Relaxed structures: Ca2Pd4InSb3

One point defect at a time was put into Ca2Pd4InSb3: Sb-on-Ca antisite; In-on-Pd antisite (site 3 of 3); Sb vacancy (4-fold site). The perfect cell has 30 atoms. Its lattice was held, and the atoms relaxed.

A neutral Sb-on-Ca antisite in Ca2Pd4InSb3 (P-4m2), 30-atom cell, relaxed in r2SCAN:
30
Lattice="4.4791 4.4791 0 4.4791 -8.9582 0 0 0 -11.0916" pbc="T T T"
Pd 4.497 -8.871 -11.029
Pd 6.629 -6.735 -11.03
Pd 4.461 -4.566 -11.029
Pd 6.808 -2.224 -11.03
Sb 6.719 -4.479 -9.574
Sb 2.307 -0.067 -9.6
Sb 6.651 0.067 -9.6
Sb 4.479 -6.719 -9.206
Ca 4.488 -2.276 -8.428
Ca 4.47 2.276 -8.428
Pd 6.719 -4.479 -6.989
Pd 2.318 -0.122 -7.014
Pd 6.64 0.122 -7.014
Sb 4.459 -4.435 -5.571
In 6.708 -2.193 -5.61
In 2.25 2.193 -5.61
Sb 4.499 4.435 -5.571
In 2.24 -2.24 -5.371
Sb 4.479 0 -5.427
Pd 4.479 -6.719 -4.182
Pd 4.529 -2.265 -3.964
Pd 4.429 2.265 -3.964
Ca 6.719 -4.479 -2.666
Ca 2.254 -0.014 -2.575
Ca 6.704 0.014 -2.575
Sb 4.479 -6.719 -1.615
Sb 4.526 -2.282 -1.385
Sb 4.433 2.282 -1.385
Pd 2.24 -2.24 -0.013
Pd 4.479 0 -0.01

A neutral Sb-on-Ca antisite in Ca2Pd4InSb3 (P-4m2), 30-atom cell, relaxed in PBEsol:
30
Lattice="4.4436 4.4436 0 4.4436 -8.8872 0 0 0 -11.0221" pbc="T T T"
Pd 4.467 -8.806 -10.961
Pd 6.581 -6.69 -10.962
Pd 4.42 -4.525 -10.961
Pd 6.749 -2.197 -10.962
Sb 6.665 -4.444 -9.535
Sb 2.287 -0.069 -9.539
Sb 6.601 0.069 -9.539
Sb 4.444 -6.665 -9.091
Ca 4.457 -2.255 -8.374
Ca 4.431 2.255 -8.374
Pd 6.665 -4.444 -6.974
Pd 2.293 -0.133 -6.974
Pd 6.594 0.133 -6.974
In 6.666 -2.175 -5.592
In 2.221 2.175 -5.592
Sb 4.431 -4.404 -5.54
Sb 4.456 4.404 -5.54
Sb 4.444 0 -5.397
In 2.222 -2.222 -5.314
Pd 4.444 -6.665 -4.134
Pd 4.513 -2.247 -3.936
Pd 4.375 2.247 -3.936
Ca 6.665 -4.444 -2.652
Ca 2.235 -0.011 -2.564
Ca 6.653 0.011 -2.564
Sb 4.444 -6.665 -1.585
Sb 4.493 -2.268 -1.376
Sb 4.395 2.268 -1.376
Pd 2.222 -2.222 -0.023
Pd 4.444 0 -0.014

A neutral In-on-Pd antisite (site 3 of 3) in Ca2Pd4InSb3 (P-4m2), 30-atom cell, relaxed in r2SCAN:
30
Lattice="4.4791 4.4791 0 4.4791 -8.9582 0 0 0 -11.0916" pbc="T T T"
Pd 6.577 -2.194 -11.053
Pd 2.381 2.194 -11.053
Pd 4.425 -4.341 -11.022
Pd 4.533 4.341 -11.022
Sb 6.719 -4.479 -9.687
Sb 2.284 -0.03 -9.623
Sb 6.674 0.03 -9.623
Ca 4.479 -6.719 -8.508
Ca 4.476 -2.229 -8.501
Ca 4.482 2.229 -8.501
Pd 6.719 -4.479 -7.119
Pd 2.304 -0.01 -7.062
Pd 6.654 0.01 -7.062
Sb 4.465 -4.428 -5.721
Sb 4.494 4.428 -5.721
In 2.24 -2.24 -5.558
In 6.675 -2.247 -5.623
In 2.283 2.247 -5.623
Sb 4.479 0 -5.501
Pd 4.477 -2.299 -4.07
Pd 4.481 2.299 -4.07
In 4.479 -6.719 -3.87
Ca 2.281 -0.014 -2.596
Ca 6.677 0.014 -2.596
Ca 6.719 -4.479 -2.444
Sb 4.444 -2.221 -1.511
Sb 4.514 2.221 -1.511
Sb 4.479 -6.719 -1.131
Pd 4.479 0 -0.057
Pd 2.24 -2.24 -0.024

A neutral In-on-Pd antisite (site 3 of 3) in Ca2Pd4InSb3 (P-4m2), 30-atom cell, relaxed in PBEsol:
30
Lattice="4.4436 4.4436 0 4.4436 -8.8872 0 0 0 -11.0221" pbc="T T T"
Pd 4.376 -4.288 -10.958
Pd 6.507 -2.16 -10.982
Pd 2.38 2.16 -10.982
Pd 4.511 4.288 -10.958
Sb 6.665 -4.444 -9.653
Sb 2.271 -0.038 -9.557
Sb 6.617 0.038 -9.557
Ca 4.444 -6.665 -8.457
Ca 4.443 -2.212 -8.436
Ca 4.445 2.212 -8.436
Pd 6.665 -4.444 -7.103
Pd 2.283 -0.024 -7.018
Pd 6.604 0.024 -7.018
Sb 4.437 -4.397 -5.684
Sb 4.45 4.397 -5.684
In 6.648 -2.229 -5.604
In 2.24 2.229 -5.604
In 2.222 -2.222 -5.492
Sb 4.444 0 -5.467
Pd 4.473 -2.283 -4.049
Pd 4.415 2.283 -4.049
In 4.444 -6.665 -3.814
Ca 2.255 -0.008 -2.587
Ca 6.632 0.008 -2.587
Ca 6.665 -4.444 -2.423
Sb 4.401 -2.193 -1.514
Sb 4.486 2.193 -1.514
Sb 4.444 -6.665 -1.082
Pd 4.444 0 -0.053
Pd 2.222 -2.222 -0.029

A neutral Sb vacancy (4-fold site) in Ca2Pd4InSb3 (P-4m2), 30-atom cell, relaxed in r2SCAN:
{"group": "C222", "cell": {"a": 6.334, "b": 19.003, "c": 11.092}, "sites": [["Ca", "4k", 0.25, 0.25, 0.7637], ["Ca", "8l", 0.2492, 0.4162, 0.2387], ["In", "2c", 0, 0.5, 0.5], ["In", "4h", 0, 0.1587, 0.5], ["Pd", "2a", 0, 0, 0], ["Pd", "2b", 0, 0.5, 0], ["Pd", "4g", 0, 0.165, 0], ["Pd", "4g", 0, 0.3357, 0], ["Pd", "4k", 0.25, 0.25, 0.3625], ["Pd", "8l", 0.2336, 0.4132, 0.6365], ["Sb", "4h", 0, 0.328, 0.5], ["Sb", "4k", 0.25, 0.25, 0.1285], ["Sb", "8l", 0.2482, 0.0816, 0.867]]}

A neutral Sb vacancy (4-fold site) in Ca2Pd4InSb3 (P-4m2), 30-atom cell, relaxed in PBEsol:
{"group": "C222", "cell": {"a": 6.284, "b": 18.853, "c": 11.022}, "sites": [["Ca", "4k", 0.25, 0.25, 0.7625], ["Ca", "8l", 0.2499, 0.4166, 0.2391], ["In", "2c", 0, 0.5, 0.5], ["In", "4h", 0, 0.1587, 0.5], ["Pd", "2a", 0, 0, 0], ["Pd", "2b", 0, 0.5, 0], ["Pd", "4g", 0, 0.1655, 0], ["Pd", "4g", 0, 0.3352, 0], ["Pd", "4k", 0.25, 0.25, 0.3629], ["Pd", "8l", 0.2354, 0.414, 0.6374], ["Sb", "4h", 0, 0.3291, 0.5], ["Sb", "4k", 0.25, 0.25, 0.1292], ["Sb", "8l", 0.2484, 0.082, 0.8679]]}
